Relaxed structures: Al5P3Sb2

In Al5P3Sb2, every Al atom was replaced by Ga or In. Each began in the structure of Al5P3Sb2, and the atoms and the lattice relaxed within its symmetry.

Al5P3Sb2 (I-4m2), relaxed in r2SCAN (VASP):
{"group": "I-4m2", "cell": {"a": 4.067, "c": 28.755}, "sites": [["Al", "2a", 0, 0, 0], ["Al", "4e", 0, 0, 0.2045], ["Al", "4e", 0, 0, 0.4095], ["P", "2c", 0, 0.5, 0.25], ["P", "4f", 0, 0.5, 0.0451], ["Sb", "4f", 0, 0.5, 0.6475]]}

Al5P3Sb2 (I-4m2), relaxed in SCAN (VASP):
{"group": "I-4m2", "cell": {"a": 4.061, "c": 28.721}, "sites": [["Al", "2a", 0, 0, 0], ["Al", "4e", 0, 0, 0.2045], ["Al", "4e", 0, 0, 0.4096], ["P", "2c", 0, 0.5, 0.25], ["P", "4f", 0, 0.5, 0.045], ["Sb", "4f", 0, 0.5, 0.6475]]}

Al5P3Sb2 (I-4m2), relaxed in vdW-DF-C09 (SIESTA):
{"group": "I-4m2", "cell": {"a": 4.093, "c": 28.888}, "sites": [["Al", "2a", 0, 0, 0], ["Al", "4e", 0, 0, 0.2043], ["Al", "4e", 0, 0, 0.4094], ["P", "2c", 0, 0.5, 0.25], ["P", "4f", 0, 0.5, 0.0451], ["Sb", "4f", 0, 0.5, 0.6475]]}

Ga5P3Sb2 (I-4m2), relaxed in r2SCAN (VASP) (doubtful: two programs disagree under PBEsol):
{"group": "I-4m2", "cell": {"a": 4.045, "c": 28.629}, "sites": [["Ga", "2a", 0, 0, 0], ["Ga", "4e", 0, 0, 0.2042], ["Ga", "4e", 0, 0, 0.4088], ["P", "2c", 0, 0.5, 0.25], ["P", "4f", 0, 0.5, 0.0456], ["Sb", "4f", 0, 0.5, 0.6477]]}

Ga5P3Sb2 (I-4m2), relaxed in PBEsol (VASP) (doubtful: two programs disagree under PBEsol):
{"group": "I-4m2", "cell": {"a": 4.035, "c": 28.515}, "sites": [["Ga", "2a", 0, 0, 0], ["Ga", "4e", 0, 0, 0.2043], ["Ga", "4e", 0, 0, 0.409], ["P", "2c", 0, 0.5, 0.25], ["P", "4f", 0, 0.5, 0.0455], ["Sb", "4f", 0, 0.5, 0.6477]]}

In5P3Sb2 (I-4m2), relaxed in r2SCAN (VASP):
{"group": "I-4m2", "cell": {"a": 4.36, "c": 30.803}, "sites": [["In", "2a", 0, 0, 0], ["In", "4e", 0, 0, 0.2039], ["In", "4e", 0, 0, 0.4084], ["P", "2c", 0, 0.5, 0.25], ["P", "4f", 0, 0.5, 0.0456], ["Sb", "4f", 0, 0.5, 0.6477]]}

In5P3Sb2 (I-4m2), relaxed in SCAN (VASP):
{"group": "I-4m2", "cell": {"a": 4.344, "c": 30.681}, "sites": [["In", "2b", 0, 0, 0.5], ["In", "4e", 0, 0, 0.0919], ["In", "4e", 0, 0, 0.2961], ["P", "2d", 0, 0.5, 0.75], ["P", "4f", 0, 0.5, 0.5457], ["Sb", "4f", 0, 0.5, 0.1479]]}

In5P3Sb2 (I-4m2), relaxed in vdW-DF-C09 (SIESTA):
{"group": "I-4m2", "cell": {"a": 4.376, "c": 30.867}, "sites": [["In", "2a", 0, 0, 0], ["In", "4e", 0, 0, 0.2038], ["In", "4e", 0, 0, 0.4082], ["P", "2c", 0, 0.5, 0.25], ["P", "4f", 0, 0.5, 0.0458], ["Sb", "4f", 0, 0.5, 0.6478]]}

Ga5P3Sb2 (I-4m2), held on the lattice of Al5P3Sb2, relaxed in r2SCAN (VASP):
{"group": "I-4m2", "cell": {"a": 4.067, "c": 28.754}, "sites": [["Ga", "2a", 0, 0, 0], ["Ga", "4e", 0, 0, 0.2042], ["Ga", "4e", 0, 0, 0.4088], ["P", "2c", 0, 0.5, 0.25], ["P", "4f", 0, 0.5, 0.0456], ["Sb", "4f", 0, 0.5, 0.6477]]}

Ga5P3Sb2 (I-4m2), held on the lattice of Al5P3Sb2, relaxed in PBEsol (VASP):
{"group": "I-4m2", "cell": {"a": 4.064, "c": 28.676}, "sites": [["Ga", "2a", 0, 0, 0], ["Ga", "4e", 0, 0, 0.2042], ["Ga", "4e", 0, 0, 0.4089], ["P", "2c", 0, 0.5, 0.25], ["P", "4f", 0, 0.5, 0.0455], ["Sb", "4f", 0, 0.5, 0.6477]]}
